Relaxed structures: Pt2Pd9Cu

The amount of Cd in Pt2Pd9Cu was varied, by putting it in place of one Pd atom (site 4 of 4) in cells of 24 and 12 atoms. In each cell the atoms and the lattice relaxed.

Pt2Pd9Cu (P4/mmm), relaxed in r2SCAN+D3(BJ)-ATM+SOC:
{"group": "P4/mmm", "cell": {"a": 3.885, "c": 11.601}, "sites": [["Cu", "1c", 0.5, 0.5, 0], ["Pd", "1a", 0, 0, 0], ["Pd", "2e", 0, 0.5, 0.5], ["Pd", "2g", 0, 0, 0.3293], ["Pd", "4i", 0, 0.5, 0.1612], ["Pt", "2h", 0.5, 0.5, 0.3326]]}

Pt2Pd9Cu (P4/mmm), relaxed in HSE06:
{"group": "P4/mmm", "cell": {"a": 3.902, "c": 11.589}, "sites": [["Cu", "1c", 0.5, 0.5, 0], ["Pd", "1a", 0, 0, 0], ["Pd", "2e", 0, 0.5, 0.5], ["Pd", "2g", 0, 0, 0.3282], ["Pd", "4i", 0, 0.5, 0.1617], ["Pt", "2h", 0.5, 0.5, 0.3365]]}

Cd substituting for Pd (site 4 of 4) in Pt2Pd9Cu (P4/mmm), 5.56% Cd, relaxed in r2SCAN:
24
Lattice="-3.895 3.8889 0 -3.895 -3.8889 0 3.895 0 11.7639" pbc="T T T"
Cd -3.895 -1.944 1.895
Pd -5.843 0 1.898
Pd -1.948 0 1.898
Pd -3.895 1.944 1.905
Pt -1.93 -1.944 3.947
Pd -3.895 0.007 3.894
Pd 0 -0.007 3.894
Pt -1.965 1.944 3.947
Pd 0 -1.944 5.921
Pd -1.948 0 5.895
Pd 1.948 0 5.895
Pd 0 1.944 5.884
Pt -1.95 -1.944 7.852
Pd -3.895 0.006 7.887
Pd 0 -0.006 7.887
Pt -1.945 1.944 7.852
Pd 0 1.944 9.82
Pd 0 -1.944 9.871
Pd -1.948 0 9.856
Pd 1.948 0 9.856
Cu -1.902 1.944 11.72
Cu 1.902 1.944 11.72
Pd 0 0.01 11.75
Pd 0 3.878 11.75

Cd substituting for Pd (site 4 of 4) in Pt2Pd9Cu (P4/mmm), 5.56% Cd, relaxed in PBEsol:
24
Lattice="-3.8678 3.86 0 -3.8678 -3.86 0 3.8678 0 11.6673" pbc="T T T"
Cd -3.868 -1.93 1.875
Pd -5.802 0 1.888
Pd -1.934 0 1.888
Pd -3.868 1.93 1.895
Pt -1.915 -1.93 3.911
Pd -3.868 0.004 3.867
Pd 0 -0.004 3.867
Pt -1.952 1.93 3.911
Pd -1.934 0 5.846
Pd 1.934 0 5.846
Pd 0 1.93 5.836
Pd 0 -1.93 5.869
Pt -1.936 -1.93 7.791
Pd -3.868 0.005 7.819
Pd 0 -0.005 7.819
Pt -1.932 1.93 7.791
Pd 0 1.93 9.737
Pd 0 -1.93 9.786
Pd -1.934 0 9.771
Pd 1.934 0 9.771
Cu -1.894 1.93 11.626
Cu 1.894 1.93 11.626
Pd 0 0.016 11.651
Pd 0 3.844 11.651

Cd substituting for Pd (site 4 of 4) in Pt2Pd9Cu (P4/mmm), 5.56% Cd, relaxed in r2SCAN+D3(BJ)-ATM+SOC:
24
Lattice="-3.8869 3.881 0 -3.8869 -3.881 0 3.8869 0 11.7215" pbc="T T T"
Cd -3.887 -1.941 1.884
Pd -5.83 0 1.894
Pd -1.943 0 1.894
Pd -3.887 1.941 1.902
Pt -1.923 -1.941 3.93
Pd -3.887 0.003 3.883
Pd 0 -0.003 3.883
Pt -1.964 1.941 3.93
Pd 0 -1.941 5.898
Pd -1.943 0 5.873
Pd 1.943 0 5.873
Pd 0 1.941 5.863
Pt -1.945 -1.941 7.827
Pt -1.942 1.941 7.827
Pd -3.887 0.004 7.855
Pd 0 -0.004 7.855
Pd 0 -1.941 9.833
Pd -1.943 0 9.819
Pd 1.943 0 9.819
Pd 0 1.941 9.785
Pd 0 0.012 11.708
Cu -1.9 1.941 11.679
Cu 1.9 1.941 11.679
Pd 0 3.869 11.708

Cd substituting for Pd (site 4 of 4) in Pt2Pd9Cu (P4/mmm), 5.56% Cd, relaxed in HSE06:
24
Lattice="-3.8623 3.9232 0 -3.8623 -3.9232 0 3.8623 0 11.7713" pbc="T T T"
Cd -3.862 -1.962 1.908
Pd -5.793 0 1.908
Pd -1.931 0 1.908
Pd -3.862 1.962 1.928
Pd -3.862 0.003 3.892
Pd 0 -0.003 3.892
Pt -1.914 -1.962 3.989
Pt -1.949 1.962 3.989
Pd 0 -1.962 5.925
Pd -1.931 0 5.897
Pd 1.931 0 5.897
Pd 0 1.962 5.897
Pt -1.932 -1.962 7.816
Pt -1.93 1.962 7.816
Pd -3.862 0.005 7.891
Pd 0 -0.005 7.891
Pd 0 1.962 9.81
Pd 0 -1.962 9.853
Pd -1.931 0 9.857
Pd 1.931 0 9.857
Cu -1.884 1.962 11.727
Cu 1.884 1.962 11.727
Pd 0 0.004 11.763
Pd 0 3.919 11.763

Cd substituting for Pd (site 4 of 4) in Pt2Pd9Cu (P4/mmm), 11.1% Cd, relaxed in r2SCAN:
12
Lattice="3.9233 0 0 0 3.8715 0 0 0 11.8702" pbc="T T T"
Pd 1.962 0 1.917
Cd 0 1.936 1.927
Pd 0 0 3.955
Pt 1.962 1.936 4.026
Pd 1.962 0 5.964
Pd 0 1.936 5.975
Pt 1.962 1.936 7.923
Pd 0 0 7.954
Pd 1.962 0 9.928
Pd 0 1.936 9.915
Pd 0 0 11.836
Cu 1.962 1.936 11.772

Cd substituting for Pd (site 4 of 4) in Pt2Pd9Cu (P4/mmm), 11.1% Cd, relaxed in PBEsol:
12
Lattice="3.8896 0 0 0 3.8541 0 0 0 11.7479" pbc="T T T"
Pd 1.945 0 1.903
Cd 0 1.927 1.903
Pd 0 0 3.92
Pt 1.945 1.927 3.983
Pd 1.945 0 5.902
Pd 0 1.927 5.913
Pt 1.945 1.927 7.845
Pd 0 0 7.87
Pd 1.945 0 9.822
Pd 0 1.927 9.807
Pd 0 0 11.709
Cu 1.945 1.927 11.657

Cd substituting for Pd (site 4 of 4) in Pt2Pd9Cu (P4/mmm), 11.1% Cd, relaxed in r2SCAN+D3(BJ)-ATM+SOC:
12
Lattice="3.9126 0 0 0 3.8634 0 0 0 11.8287" pbc="T T T"
Pd 1.956 0 1.913
Cd 0 1.932 1.916
Pd 0 0 3.942
Pt 1.956 1.932 4.011
Pd 1.956 0 5.941
Pd 0 1.932 5.952
Pd 0 0 7.923
Pt 1.956 1.932 7.9
Pd 1.956 0 9.892
Pd 0 1.932 9.88
Cu 1.956 1.932 11.734
Pd 0 0 11.795

Cd substituting for Pd (site 4 of 4) in Pt2Pd9Cu (P4/mmm), 11.1% Cd, relaxed in HSE06:
12
Lattice="3.9467 0 0 0 3.8163 0 0 0 12.0065" pbc="T T T"
Pd 1.973 0 1.966
Cd 0 1.908 1.966
Pd 0 0 4.006
Pt 1.973 1.908 4.108
Pd 1.973 0 6.033
Pd 0 1.908 6.039
Pd 0 0 8.032
Pt 1.973 1.908 7.975
Pd 1.973 0 10.013
Pd 0 1.908 10.016
Cu 1.973 1.908 11.909
Pd 0 0 11.982
